Computed properties of Ga5In3N5As3 (Pm)

Ga5In3N5As3 was derived from Ga5Al3P5As3 (Pm; itself made from GaP by substitution) by replacing P by N, then replacing Al by In.

PBEsol: plane-wave DFT (VASP), gave the structure

Computing times, on virtual CPUs of a shared Intel Xeon server
Method | k-points | One run
PBEsol (VASP) | 5×10×4 | 4.9 min on 8 CPUs
r2SCAN-L (VASP) | 5×10×4 | 8.7 min on 8 CPUs
One run is the wall time to compute the 16-atom cell from scratch, at fixed geometry with those k-points, plus any analysis of its bands, orbitals and charges, which differs between methods.

The density of states is a broadened average over interpolated bands, and can be 20% or more from the value at the Fermi level itself.

The crystal is monoclinic (Pm). Its primitive cell in POSCAR format:
Ga5In3N5As3
1.0
7.5935 0 0.0276
0 3.4214 0
-0.0999 0 10.4637
In N Ga As
3 5 5 3
Direct
0.6562 0 0.9602
0.5901 0.5 0.2494
0.4054 0.5 0.7404
0.9357 0 0.0576
0.0952 0 0.9736
0.6692 0.5 0.8235
0.1424 0.5 0.2703
0.2995 0.5 0.1814
0.1161 0 0.3791
0.8925 0 0.5494
0.3229 0 0.0764
0.9186 0.5 0.1608
0.1202 0.5 0.8709
0.3471 0 0.5497
0.6132 0 0.4398
0.8757 0.5 0.7174

Method | Formation energy (eV/atom) | Volume per atom (Å³) | Density of states within 0.4 eV of E_F (states/eV per atom)
PBEsol | 0.141 | 16.99 | 0.20

It has no band gap in PBEsol. The machine-learned potential MACE-MPA-0 has no result, as it relaxes the parent to another structure.

In PBEsol it is unstable against its elements.